ZnLa2 (P4/mmm)

ZnLa2 was modelled from MgLa2 (P4/mmm) by replacing Mg by Zn.

How was it computed?
r2SCAN: meta-GGA DFT (our DFT code), gave the structure
HSE06: hybrid DFT (our DFT code), relaxed for itself

Computing times, on virtual CPUs of a shared AMD EPYC server
Method | k-points | One run
r2SCAN (our DFT code) | 11×11×3 | 49 s on 1 CPU
r2SCAN+D3(BJ) (our DFT code) | 11×11×3 | 30 s on 1 CPU
HSE06 (our DFT code) | 9×9×3 | 40 s on 6 CPUs
One run is the wall time to compute the 6-atom cell from scratch, at fixed geometry with those k-points, plus any analysis of its bands, orbitals and charges, which differs between methods.

The plasma energy is the unscreened one, from the bands' slopes on the Fermi surface, which was sampled on a fine grid of its own, and not on the k-mesh. It is not the plasmon's energy, which is shifted by transitions between bands. Among metals that have been measured, Drude fits to optical data mostly come within 10% of such values for simple and noble metals. They are up to about 40% lower for transition metals and their compounds, and lower still for strongly correlated ones. The mean over directions is a root mean square. The product ρλ of resistivity and mean free path follows from the Fermi surface alone, which was sampled on a fine grid of its own, and not on the k-mesh. It assumes one mean free path λ for all electrons, and gives neither ρ nor λ by itself. The smaller it is, the less resistivity a thin film's or wire's surfaces add. As a guide to real films it is rough: among metals that have been measured, fits to resistivity against thickness match it for some, and are larger for most, at times tenfold. The mean over directions is a harmonic one, and can be far from the value in any one direction: here the values in the basal plane and along c differ by a factor of up to 1.9. HSE06 tends to make a metal's bands too wide and its moments too large, so a GGA is often nearer to measurement.

Where are the atoms?
{"space_group": "P4/mmm (No. 123)", "abc_angstrom": [3.793, 3.793, 12.516], "angles": [90, 90, 90], "sites": [["Zn", "2h", 0.5, 0.5, 0.1501], ["La", "1a", 0, 0, 0], ["La", "1d", 0.5, 0.5, 0.5], ["La", "2g", 0, 0, 0.2896]]}

What is known of its stability?
At 0 K, PBEsol in our DFT code finds an imaginary vibration in a supercell of 192 atoms, which may only come from too few k-points, though HSE06 finds no imaginary vibration at the zone centre.

What does the calculation predict?
Method | Formation energy (eV/atom) | Volume per atom (Å³) | Drude plasma energy (mean over directions), in eV | Resistivity times mean free path, ρλ (mean over directions), in 10⁻¹⁶ Ω m²
r2SCAN | −0.221 | 30.02 | 3.59 | 16.1
HSE06 | −0.231 | 30.97 | n/a | n/a

It has no band gap in r2SCAN, and the states at the Fermi level are mainly La d. It has none in HSE06 either. PBEsol in the program GPAW has no result, as it didn't converge within the allowed steps.